Relaxed structures: La4AlGa3O12

In La4AlGa3O12, every Al atom was replaced by Sc, Fe or In. Each began in the structure of La4AlGa3O12, and the atoms and the lattice relaxed within its symmetry.

La4AlGa3O12 (P-1), relaxed in HSE06:
{"group": "P-1", "cell": {"a": 5.454, "b": 5.479, "c": 7.724, "alpha": 90.05, "beta": 90.29, "gamma": 90.0}, "sites": [["Al", "1b", 0, 0, 0.5], ["Ga", "1a", 0, 0, 0], ["Ga", "1e", 0.5, 0.5, 0], ["Ga", "1h", 0.5, 0.5, 0.5], ["La", "2i", 0.0172, 0.4958, 0.7474], ["La", "2i", 0.4821, 0.995, 0.2527], ["O", "2i", 0.0073, 0.0656, 0.2558], ["O", "2i", 0.2199, 0.721, 0.0357], ["O", "2i", 0.2337, 0.7439, 0.4658], ["O", "2i", 0.2573, 0.2337, 0.5347], ["O", "2i", 0.2794, 0.2205, 0.9645], ["O", "2i", 0.4929, 0.5663, 0.7489]]}

La4AlGa3O12 (P-1), relaxed in r2SCAN:
{"group": "P-1", "cell": {"a": 5.454, "b": 5.492, "c": 7.728, "alpha": 90.03, "beta": 90.49, "gamma": 90.01}, "sites": [["Al", "1b", 0, 0, 0.5], ["Ga", "1a", 0, 0, 0], ["Ga", "1e", 0.5, 0.5, 0], ["Ga", "1h", 0.5, 0.5, 0.5], ["La", "2i", 0.0085, 0.4983, 0.7472], ["La", "2i", 0.4914, 0.9971, 0.2529], ["O", "2i", 0.0032, 0.0601, 0.2557], ["O", "2i", 0.2191, 0.7199, 0.0318], ["O", "2i", 0.241, 0.2496, 0.5315], ["O", "2i", 0.2499, 0.7598, 0.4694], ["O", "2i", 0.2802, 0.2195, 0.9682], ["O", "2i", 0.497, 0.561, 0.749]]}

La4AlGa3O12 (P-1), relaxed in r2SCAN+rVV10:
{"group": "P-1", "cell": {"a": 5.432, "b": 5.474, "c": 7.714, "alpha": 90.01, "beta": 90.62, "gamma": 90.01}, "sites": [["Al", "1b", 0, 0, 0.5], ["Ga", "1a", 0, 0, 0], ["Ga", "1e", 0.5, 0.5, 0], ["Ga", "1h", 0.5, 0.5, 0.5], ["La", "2i", 0.0049, 0.5003, 0.7472], ["La", "2i", 0.4951, 0.999, 0.2529], ["O", "2i", 0.0014, 0.0541, 0.2555], ["O", "2i", 0.2149, 0.7156, 0.0277], ["O", "2i", 0.23, 0.2607, 0.5277], ["O", "2i", 0.261, 0.7707, 0.4733], ["O", "2i", 0.2844, 0.2152, 0.9722], ["O", "2i", 0.4986, 0.5552, 0.7491]]}

La4ScGa3O12 (P-1), relaxed in HSE06:
{"group": "P-1", "cell": {"a": 5.545, "b": 5.583, "c": 7.863, "alpha": 89.84, "beta": 89.87, "gamma": 89.92}, "sites": [["Ga", "1a", 0, 0, 0], ["Ga", "1e", 0.5, 0.5, 0], ["Ga", "1h", 0.5, 0.5, 0.5], ["La", "2i", 0.0095, 0.4681, 0.7546], ["La", "2i", 0.4932, 0.9637, 0.7538], ["O", "2i", 0.0756, 0.9838, 0.242], ["O", "2i", 0.2187, 0.7049, 0.5422], ["O", "2i", 0.2206, 0.7184, 0.9576], ["O", "2i", 0.2809, 0.2193, 0.958], ["O", "2i", 0.2959, 0.2164, 0.5414], ["O", "2i", 0.4192, 0.4818, 0.2465], ["Sc", "1b", 0, 0, 0.5]]}

La4ScGa3O12 (P-1), relaxed in PBEsol:
{"group": "P-1", "cell": {"a": 5.535, "b": 5.568, "c": 7.841, "alpha": 89.85, "beta": 89.88, "gamma": 89.93}, "sites": [["Ga", "1a", 0, 0, 0], ["Ga", "1e", 0.5, 0.5, 0], ["Ga", "1h", 0.5, 0.5, 0.5], ["La", "2i", 0.0098, 0.4674, 0.7542], ["La", "2i", 0.4934, 0.9633, 0.7534], ["O", "2i", 0.0762, 0.9841, 0.2425], ["O", "2i", 0.2175, 0.7046, 0.5424], ["O", "2i", 0.2196, 0.7176, 0.9568], ["O", "2i", 0.282, 0.2184, 0.9571], ["O", "2i", 0.2963, 0.2151, 0.5415], ["O", "2i", 0.4181, 0.4822, 0.2469], ["Sc", "1b", 0, 0, 0.5]]}

La4ScGa3O12 (P-1), relaxed in r2SCAN:
{"group": "P-1", "cell": {"a": 5.564, "b": 5.573, "c": 7.872, "alpha": 89.96, "beta": 89.89, "gamma": 89.94}, "sites": [["Ga", "1a", 0, 0, 0], ["Ga", "1e", 0.5, 0.5, 0], ["Ga", "1h", 0.5, 0.5, 0.5], ["La", "2i", 0.0078, 0.4735, 0.7548], ["La", "2i", 0.4945, 0.9696, 0.7539], ["O", "2i", 0.0728, 0.9874, 0.2418], ["O", "2i", 0.2199, 0.7056, 0.5403], ["O", "2i", 0.2249, 0.723, 0.9593], ["O", "2i", 0.2765, 0.224, 0.9594], ["O", "2i", 0.2954, 0.2175, 0.5395], ["O", "2i", 0.4221, 0.4849, 0.2467], ["Sc", "1b", 0, 0, 0.5]]}

La4ScGa3O12 (P-1), relaxed in r2SCAN+rVV10:
{"group": "P-1", "cell": {"a": 5.549, "b": 5.553, "c": 7.845, "alpha": 90.1, "beta": 90.05, "gamma": 90.05}, "sites": [["Ga", "1a", 0, 0, 0], ["Ga", "1e", 0.5, 0.5, 0], ["Ga", "1h", 0.5, 0.5, 0.5], ["La", "2i", 0.0279, 0.4951, 0.246], ["La", "2i", 0.4759, 0.9929, 0.7549], ["O", "2i", 0.011, 0.0719, 0.7582], ["O", "2i", 0.2175, 0.7046, 0.5388], ["O", "2i", 0.2268, 0.7263, 0.96], ["O", "2i", 0.2742, 0.2277, 0.04], ["O", "2i", 0.2944, 0.2198, 0.4604], ["O", "2i", 0.4866, 0.5768, 0.2469], ["Sc", "1b", 0, 0, 0.5]]}

La4Ga3FeO12 (P-1), spin-polarized, relaxed in HSE06:
{"group": "P-1", "cell": {"a": 5.515, "b": 5.53, "c": 7.801, "alpha": 89.98, "beta": 89.97, "gamma": 89.99}, "sites": [["Fe", "1b", 0, 0, 0.5], ["Ga", "1a", 0, 0, 0], ["Ga", "1e", 0.5, 0.5, 0], ["Ga", "1h", 0.5, 0.5, 0.5], ["La", "2i", 0.0076, 0.4701, 0.7509], ["La", "2i", 0.4935, 0.9694, 0.7506], ["O", "2i", 0.0728, 0.9863, 0.2475], ["O", "2i", 0.2203, 0.7154, 0.5394], ["O", "2i", 0.2212, 0.7199, 0.9598], ["O", "2i", 0.2794, 0.2202, 0.9601], ["O", "2i", 0.2843, 0.2189, 0.5391], ["O", "2i", 0.4252, 0.4862, 0.2491]]}

La4Ga3FeO12 (P-1), spin-polarized, relaxed in PBEsol:
{"group": "P-1", "cell": {"a": 5.505, "b": 5.52, "c": 7.783, "alpha": 89.99, "beta": 90.0, "gamma": 89.99}, "sites": [["Fe", "1b", 0, 0, 0.5], ["Ga", "1a", 0, 0, 0], ["Ga", "1e", 0.5, 0.5, 0], ["Ga", "1h", 0.5, 0.5, 0.5], ["La", "2i", 0.0081, 0.5321, 0.7502], ["La", "2i", 0.4936, 0.032, 0.7501], ["O", "2i", 0.0735, 0.0137, 0.2477], ["O", "2i", 0.2184, 0.2863, 0.5397], ["O", "2i", 0.2196, 0.2818, 0.9586], ["O", "2i", 0.2814, 0.7816, 0.959], ["O", "2i", 0.286, 0.7832, 0.5392], ["O", "2i", 0.4237, 0.5136, 0.2491]]}

La4Ga3FeO12 (P-1), spin-polarized, relaxed in r2SCAN:
{"group": "P-1", "cell": {"a": 5.524, "b": 5.533, "c": 7.808, "alpha": 90.02, "beta": 90.03, "gamma": 90.0}, "sites": [["Fe", "1b", 0, 0, 0.5], ["Ga", "1a", 0, 0, 0], ["Ga", "1e", 0.5, 0.5, 0], ["Ga", "1h", 0.5, 0.5, 0.5], ["La", "2i", 0.0247, 0.4948, 0.2494], ["La", "2i", 0.4756, 0.9936, 0.7508], ["O", "2i", 0.0106, 0.0702, 0.7528], ["O", "2i", 0.2217, 0.7178, 0.5374], ["O", "2i", 0.2245, 0.7245, 0.9615], ["O", "2i", 0.2759, 0.2253, 0.0387], ["O", "2i", 0.2823, 0.223, 0.4623], ["O", "2i", 0.4893, 0.5723, 0.2491]]}

La4Ga3FeO12 (P-1), spin-polarized, relaxed in r2SCAN+rVV10:
{"group": "P-1", "cell": {"a": 5.502, "b": 5.522, "c": 7.778, "alpha": 90.02, "beta": 90.07, "gamma": 90.0}, "sites": [["Fe", "1b", 0, 0, 0.5], ["Ga", "1a", 0, 0, 0], ["Ga", "1e", 0.5, 0.5, 0], ["Ga", "1h", 0.5, 0.5, 0.5], ["La", "2i", 0.022, 0.4953, 0.2493], ["La", "2i", 0.4783, 0.9941, 0.7509], ["O", "2i", 0.0091, 0.0695, 0.7528], ["O", "2i", 0.2231, 0.7192, 0.5369], ["O", "2i", 0.2274, 0.7274, 0.962], ["O", "2i", 0.273, 0.2282, 0.0383], ["O", "2i", 0.2808, 0.2245, 0.4627], ["O", "2i", 0.491, 0.5716, 0.2491]]}

La4InGa3O12 (P-1), relaxed in PBEsol:
{"group": "P-1", "cell": {"a": 5.552, "b": 5.618, "c": 7.908, "alpha": 89.95, "beta": 89.78, "gamma": 89.93}, "sites": [["Ga", "1a", 0, 0, 0], ["Ga", "1e", 0.5, 0.5, 0], ["Ga", "1h", 0.5, 0.5, 0.5], ["In", "1b", 0, 0, 0.5], ["La", "2i", 0.0102, 0.4619, 0.7568], ["La", "2i", 0.4908, 0.957, 0.7556], ["O", "2i", 0.0837, 0.9795, 0.237], ["O", "2i", 0.2144, 0.6925, 0.5473], ["O", "2i", 0.2179, 0.7153, 0.9552], ["O", "2i", 0.2836, 0.2169, 0.9564], ["O", "2i", 0.3097, 0.2124, 0.547], ["O", "2i", 0.4146, 0.4789, 0.2459]]}

La4InGa3O12 (P-1), relaxed in r2SCAN+rVV10:
{"group": "P-1", "cell": {"a": 5.571, "b": 5.585, "c": 7.907, "alpha": 90.13, "beta": 90.17, "gamma": 90.04}, "sites": [["Ga", "1a", 0, 0, 0], ["Ga", "1e", 0.5, 0.5, 0], ["Ga", "1h", 0.5, 0.5, 0.5], ["In", "1b", 0, 0, 0.5], ["La", "2i", 0.0071, 0.5292, 0.2428], ["La", "2i", 0.4932, 0.0338, 0.2441], ["O", "2i", 0.0778, 0.0147, 0.7629], ["O", "2i", 0.216, 0.3063, 0.4563], ["O", "2i", 0.2254, 0.277, 0.0414], ["O", "2i", 0.2759, 0.7753, 0.0407], ["O", "2i", 0.3084, 0.7865, 0.4574], ["O", "2i", 0.4205, 0.5161, 0.754]]}

La4ScGa3O12 (P-1), held on the lattice of La4AlGa3O12, relaxed in HSE06:
{"group": "P-1", "cell": {"a": 5.443, "b": 5.484, "c": 7.722, "alpha": 90.03, "beta": 90.58, "gamma": 90.01}, "sites": [["Ga", "1a", 0, 0, 0], ["Ga", "1e", 0.5, 0.5, 0], ["Ga", "1h", 0.5, 0.5, 0.5], ["La", "2i", 0.0272, 0.4955, 0.7538], ["La", "2i", 0.4757, 0.9935, 0.2454], ["O", "2i", 0.0108, 0.0729, 0.2423], ["O", "2i", 0.2182, 0.7063, 0.461], ["O", "2i", 0.2258, 0.7253, 0.0402], ["O", "2i", 0.275, 0.2266, 0.9598], ["O", "2i", 0.2931, 0.2209, 0.5398], ["O", "2i", 0.4879, 0.5769, 0.7528], ["Sc", "1b", 0, 0, 0.5]]}

La4ScGa3O12 (P-1), held on the lattice of La4AlGa3O12, relaxed in PBEsol:
{"group": "P-1", "cell": {"a": 5.445, "b": 5.475, "c": 7.709, "alpha": 90.05, "beta": 90.34, "gamma": 90.0}, "sites": [["Ga", "1a", 0, 0, 0], ["Ga", "1e", 0.5, 0.5, 0], ["Ga", "1h", 0.5, 0.5, 0.5], ["La", "2i", 0.0285, 0.4955, 0.7536], ["La", "2i", 0.4745, 0.9931, 0.2457], ["O", "2i", 0.0107, 0.0735, 0.2427], ["O", "2i", 0.2164, 0.7051, 0.4609], ["O", "2i", 0.2249, 0.7244, 0.0409], ["O", "2i", 0.2758, 0.2259, 0.9591], ["O", "2i", 0.2942, 0.219, 0.5401], ["O", "2i", 0.4879, 0.578, 0.7525], ["Sc", "1b", 0, 0, 0.5]]}

La4ScGa3O12 (P-1), held on the lattice of La4AlGa3O12, relaxed in r2SCAN:
{"group": "P-1", "cell": {"a": 5.452, "b": 5.492, "c": 7.73, "alpha": 90.03, "beta": 90.53, "gamma": 90.01}, "sites": [["Ga", "1a", 0, 0, 0], ["Ga", "1e", 0.5, 0.5, 0], ["Ga", "1h", 0.5, 0.5, 0.5], ["La", "2i", 0.0227, 0.4964, 0.754], ["La", "2i", 0.4797, 0.9947, 0.2452], ["O", "2i", 0.0084, 0.0699, 0.242], ["O", "2i", 0.219, 0.7064, 0.4631], ["O", "2i", 0.2301, 0.7294, 0.0384], ["O", "2i", 0.2708, 0.2308, 0.9616], ["O", "2i", 0.2929, 0.2215, 0.5378], ["O", "2i", 0.4903, 0.5737, 0.7527], ["Sc", "1b", 0, 0, 0.5]]}

La4ScGa3O12 (P-1), held on the lattice of La4AlGa3O12, relaxed in r2SCAN+rVV10:
{"group": "P-1", "cell": {"a": 5.436, "b": 5.478, "c": 7.705, "alpha": 90.03, "beta": 90.52, "gamma": 90.01}, "sites": [["Ga", "1a", 0, 0, 0], ["Ga", "1e", 0.5, 0.5, 0], ["Ga", "1h", 0.5, 0.5, 0.5], ["La", "2i", 0.0208, 0.4968, 0.7542], ["La", "2i", 0.4815, 0.9953, 0.2451], ["O", "2i", 0.0074, 0.0689, 0.2421], ["O", "2i", 0.2188, 0.7063, 0.4639], ["O", "2i", 0.2328, 0.7321, 0.0377], ["O", "2i", 0.2681, 0.2334, 0.9623], ["O", "2i", 0.293, 0.2214, 0.5371], ["O", "2i", 0.4916, 0.5724, 0.7525], ["Sc", "1b", 0, 0, 0.5]]}
